Relaxed structures: Mg4CdZnS6

In Mg4CdZnS6, one Cd atom in 4 was replaced by Al or Ag. All runs used one cell of 48 atoms, in which the atoms and the lattice relaxed.

Mg4CdZnS6 (P2/m), relaxed in r2SCAN:
{"group": "P2/m", "cell": {"a": 6.415, "b": 3.698, "c": 9.045, "beta": 90.05}, "sites": [["Cd", "1e", 0.5, 0.5, 0], ["Mg", "2m", 0.3328, 0, 0.6672], ["Mg", "2n", 0.1661, 0.5, 0.3363], ["S", "1c", 0, 0, 0.5], ["S", "1h", 0.5, 0.5, 0.5], ["S", "2m", 0.3232, 0, 0.1723], ["S", "2n", 0.1569, 0.5, 0.8343], ["Zn", "1a", 0, 0, 0]]}

Mg4CdZnS6 (P2/m), relaxed in r2SCAN+rVV10:
{"group": "P2/m", "cell": {"a": 6.395, "b": 3.686, "c": 9.017, "beta": 90.06}, "sites": [["Cd", "1e", 0.5, 0.5, 0], ["Mg", "2m", 0.3329, 0, 0.6674], ["Mg", "2n", 0.1661, 0.5, 0.3364], ["S", "1c", 0, 0, 0.5], ["S", "1h", 0.5, 0.5, 0.5], ["S", "2m", 0.323, 0, 0.1722], ["S", "2n", 0.1568, 0.5, 0.8344], ["Zn", "1a", 0, 0, 0]]}

Mg4CdZnS6 (P2/m), relaxed in HISS:
{"group": "P2/m", "cell": {"a": 6.395, "b": 3.687, "c": 9.019, "beta": 90.04}, "sites": [["Cd", "1e", 0.5, 0.5, 0], ["Mg", "2m", 0.3328, 0, 0.6669], ["Mg", "2n", 0.166, 0.5, 0.3361], ["S", "1c", 0, 0, 0.5], ["S", "1h", 0.5, 0.5, 0.5], ["S", "2m", 0.3235, 0, 0.1722], ["S", "2n", 0.1573, 0.5, 0.8343], ["Zn", "1a", 0, 0, 0]]}

Al substituting for Cd in Mg4CdZnS6 (P2/m), 1 in 4, relaxed in r2SCAN:
{"group": "C2/m", "cell": {"a": 12.798, "b": 14.738, "c": 11.045, "beta": 125.18}, "sites": [["Al", "2b", 0, 0.5, 0], ["Cd", "2a", 0, 0, 0], ["Cd", "4g", 0, 0.2489, 0], ["Mg", "4i", 0.0015, 0.5, 0.3362], ["Mg", "4i", 0.0017, 0, 0.3365], ["Mg", "8j", 0.0015, 0.2504, 0.3365], ["Mg", "8j", 0.2493, 0.1249, 0.6671], ["Mg", "8j", 0.2496, 0.1244, 0.332], ["S", "4f", 0.25, 0.25, 0.5], ["S", "4h", 0, 0.1236, 0.5], ["S", "4h", 0, 0.3749, 0.5], ["S", "4i", 0.2371, 0.5, 0.1549], ["S", "4i", 0.2448, 0.5, 0.8339], ["S", "4i", 0.25, 0, 0.4995], ["S", "8j", 0.0006, 0.383, 0.1622], ["S", "8j", 0.0033, 0.1253, 0.8268], ["S", "8j", 0.2431, 0.2512, 0.8327], ["Zn", "8j", 0.2494, 0.1254, 0.0004]]}

Al substituting for Cd in Mg4CdZnS6 (P2/m), 1 in 4, relaxed in PBEsol:
{"group": "C2/m", "cell": {"a": 12.724, "b": 14.659, "c": 10.984, "beta": 125.22}, "sites": [["Al", "2b", 0, 0.5, 0], ["Cd", "2a", 0, 0, 0], ["Cd", "4g", 0, 0.2488, 0], ["Mg", "4i", 0.0005, 0, 0.3358], ["Mg", "4i", 0.0019, 0.5, 0.3369], ["Mg", "8j", 0.0016, 0.2507, 0.3361], ["Mg", "8j", 0.2488, 0.1244, 0.3308], ["Mg", "8j", 0.2494, 0.1251, 0.6673], ["S", "4f", 0.25, 0.25, 0.5], ["S", "4h", 0, 0.1239, 0.5], ["S", "4h", 0, 0.3749, 0.5], ["S", "4i", 0.2372, 0.5, 0.1544], ["S", "4i", 0.2452, 0.5, 0.8359], ["S", "4i", 0.2496, 0, 0.4991], ["S", "8j", 0.0006, 0.3828, 0.8388], ["S", "8j", 0.0047, 0.1253, 0.8286], ["S", "8j", 0.2439, 0.251, 0.8344], ["Zn", "8j", 0.2498, 0.1254, 0.0005]]}

Al substituting for Cd in Mg4CdZnS6 (P2/m), 1 in 4, relaxed in r2SCAN+rVV10:
{"group": "C2/m", "cell": {"a": 12.755, "b": 14.692, "c": 11.012, "beta": 125.18}, "sites": [["Al", "2b", 0, 0.5, 0], ["Cd", "2a", 0, 0, 0], ["Cd", "4g", 0, 0.2487, 0], ["Mg", "4i", 0.0011, 0, 0.3362], ["Mg", "4i", 0.0017, 0.5, 0.3365], ["Mg", "8j", 0.0016, 0.2506, 0.3363], ["Mg", "8j", 0.2492, 0.125, 0.667], ["Mg", "8j", 0.2494, 0.1244, 0.3317], ["S", "4f", 0.25, 0.25, 0.5], ["S", "4h", 0, 0.1238, 0.5], ["S", "4h", 0, 0.3749, 0.5], ["S", "4i", 0.2374, 0.5, 0.1551], ["S", "4i", 0.2448, 0.5, 0.8341], ["S", "4i", 0.2498, 0, 0.4994], ["S", "8j", 0.0004, 0.3829, 0.1623], ["S", "8j", 0.0034, 0.1253, 0.8269], ["S", "8j", 0.2432, 0.2512, 0.8329], ["Zn", "8j", 0.2495, 0.1254, 0.0005]]}

Al substituting for Cd in Mg4CdZnS6 (P2/m), 1 in 4, relaxed in HSE06:
{"group": "C2/m", "cell": {"a": 12.761, "b": 14.762, "c": 11.038, "beta": 125.21}, "sites": [["Al", "2b", 0, 0.5, 0], ["Cd", "2a", 0, 0, 0], ["Cd", "4g", 0, 0.2486, 0], ["Mg", "4i", 0.165, 0, 0.6637], ["Mg", "4i", 0.1651, 0.5, 0.6635], ["Mg", "8j", 0.0824, 0.3751, 0.3329], ["Mg", "8j", 0.0827, 0.1243, 0.3323], ["Mg", "8j", 0.1643, 0.25, 0.663], ["S", "4f", 0.25, 0.25, 0.5], ["S", "4h", 0, 0.1254, 0.5], ["S", "4h", 0, 0.3767, 0.5], ["S", "4i", 0.0809, 0.5, 0.8446], ["S", "4i", 0.0876, 0, 0.8329], ["S", "4i", 0.2495, 0, 0.4998], ["S", "8j", 0.0882, 0.2486, 0.8318], ["S", "8j", 0.1612, 0.3835, 0.1612], ["S", "8j", 0.1773, 0.1253, 0.1735], ["Zn", "8j", 0.2493, 0.1253, 0.9991]]}

Ag substituting for Cd in Mg4CdZnS6 (P2/m), 1 in 4, spin-polarized, relaxed in r2SCAN:
{"group": "C2/m", "cell": {"a": 12.792, "b": 14.814, "c": 11.014, "beta": 124.88}, "sites": [["Ag", "2b", 0, 0.5, 0], ["Cd", "2a", 0, 0, 0], ["Cd", "4g", 0, 0.2516, 0], ["Mg", "4i", 0.1649, 0.5, 0.6631], ["Mg", "4i", 0.165, 0, 0.6646], ["Mg", "8j", 0.0833, 0.125, 0.3331], ["Mg", "8j", 0.0838, 0.3752, 0.3307], ["Mg", "8j", 0.1638, 0.2501, 0.6632], ["S", "4f", 0.25, 0.25, 0.5], ["S", "4h", 0, 0.125, 0.5], ["S", "4h", 0, 0.3762, 0.5], ["S", "4i", 0.0842, 0.5, 0.8407], ["S", "4i", 0.085, 0, 0.832], ["S", "4i", 0.2499, 0.5, 0.4997], ["S", "8j", 0.0852, 0.2497, 0.8327], ["S", "8j", 0.1779, 0.1244, 0.1704], ["S", "8j", 0.1783, 0.3739, 0.1726], ["Zn", "8j", 0.2485, 0.1254, 0.9962]]}

Ag substituting for Cd in Mg4CdZnS6 (P2/m), 1 in 4, spin-polarized, relaxed in PBEsol:
{"group": "C2/m", "cell": {"a": 12.719, "b": 14.726, "c": 10.949, "beta": 124.96}, "sites": [["Ag", "2b", 0, 0.5, 0], ["Cd", "2a", 0, 0, 0], ["Cd", "4g", 0, 0.2514, 0], ["Mg", "4i", 0.1645, 0.5, 0.6637], ["Mg", "4i", 0.1653, 0, 0.6645], ["Mg", "8j", 0.083, 0.1249, 0.3321], ["Mg", "8j", 0.0831, 0.3753, 0.3296], ["Mg", "8j", 0.164, 0.2499, 0.6631], ["S", "4f", 0.25, 0.25, 0.5], ["S", "4h", 0, 0.1248, 0.5], ["S", "4h", 0, 0.376, 0.5], ["S", "4i", 0.0859, 0.5, 0.8432], ["S", "4i", 0.086, 0, 0.8334], ["S", "4i", 0.2496, 0.5, 0.4998], ["S", "8j", 0.0865, 0.2496, 0.8344], ["S", "8j", 0.1772, 0.3742, 0.1707], ["S", "8j", 0.1774, 0.1245, 0.1688], ["Zn", "8j", 0.2487, 0.1253, 0.9966]]}

Ag substituting for Cd in Mg4CdZnS6 (P2/m), 1 in 4, spin-polarized, relaxed in r2SCAN+rVV10:
{"group": "C2/m", "cell": {"a": 12.753, "b": 14.762, "c": 10.984, "beta": 124.92}, "sites": [["Ag", "2b", 0, 0.5, 0], ["Cd", "2a", 0, 0, 0], ["Cd", "4g", 0, 0.2514, 0], ["Mg", "4i", 0.1649, 0.5, 0.6631], ["Mg", "4i", 0.1651, 0, 0.6645], ["Mg", "8j", 0.0832, 0.125, 0.3328], ["Mg", "8j", 0.0837, 0.3752, 0.3307], ["Mg", "8j", 0.1639, 0.25, 0.6631], ["S", "4f", 0.25, 0.25, 0.5], ["S", "4h", 0, 0.125, 0.5], ["S", "4h", 0, 0.3762, 0.5], ["S", "4i", 0.0848, 0.5, 0.841], ["S", "4i", 0.0855, 0, 0.8323], ["S", "4i", 0.2498, 0.5, 0.4997], ["S", "8j", 0.0857, 0.2498, 0.8329], ["S", "8j", 0.1776, 0.1244, 0.1705], ["S", "8j", 0.1779, 0.374, 0.1726], ["Zn", "8j", 0.2489, 0.1254, 0.9965]]}

Ag substituting for Cd in Mg4CdZnS6 (P2/m), 1 in 4, spin-polarized, relaxed in HSE06:
{"group": "C2/m", "cell": {"a": 12.782, "b": 14.803, "c": 11.002, "beta": 124.86}, "sites": [["Ag", "2b", 0, 0.5, 0], ["Cd", "2a", 0, 0, 0], ["Cd", "4g", 0, 0.2517, 0], ["Mg", "4i", 0.1647, 0, 0.6644], ["Mg", "4i", 0.1649, 0.5, 0.6626], ["Mg", "8j", 0.0835, 0.125, 0.3334], ["Mg", "8j", 0.0841, 0.3752, 0.331], ["Mg", "8j", 0.1636, 0.2501, 0.663], ["S", "4f", 0.25, 0.25, 0.5], ["S", "4h", 0, 0.125, 0.5], ["S", "4h", 0, 0.3764, 0.5], ["S", "4i", 0.0825, 0.5, 0.8404], ["S", "4i", 0.0843, 0, 0.8313], ["S", "4i", 0.2499, 0, 0.5002], ["S", "8j", 0.0843, 0.2497, 0.8318], ["S", "8j", 0.1785, 0.1243, 0.1708], ["S", "8j", 0.1786, 0.3739, 0.173], ["Zn", "8j", 0.2482, 0.1255, 0.9961]]}

Ag substituting for Cd in Mg4CdZnS6 (P2/m), 1 in 4, spin-polarized, relaxed in HISS:
{"group": "C2/m", "cell": {"a": 12.755, "b": 14.779, "c": 10.971, "beta": 124.81}, "sites": [["Ag", "2b", 0, 0.5, 0], ["Cd", "2a", 0, 0, 0], ["Cd", "4g", 0, 0.2517, 0], ["Mg", "4i", 0.1647, 0, 0.6646], ["Mg", "4i", 0.165, 0.5, 0.6629], ["Mg", "8j", 0.0835, 0.1251, 0.3334], ["Mg", "8j", 0.0841, 0.3752, 0.331], ["Mg", "8j", 0.1636, 0.2502, 0.6634], ["S", "4f", 0.25, 0.25, 0.5], ["S", "4h", 0, 0.1251, 0.5], ["S", "4h", 0, 0.3765, 0.5], ["S", "4i", 0.0815, 0.5, 0.8404], ["S", "4i", 0.0842, 0, 0.8317], ["S", "4i", 0.2497, 0, 0.5], ["S", "8j", 0.0838, 0.2496, 0.8319], ["S", "8j", 0.1787, 0.1242, 0.1698], ["S", "8j", 0.1789, 0.3738, 0.1722], ["Zn", "8j", 0.2475, 0.1256, 0.9953]]}
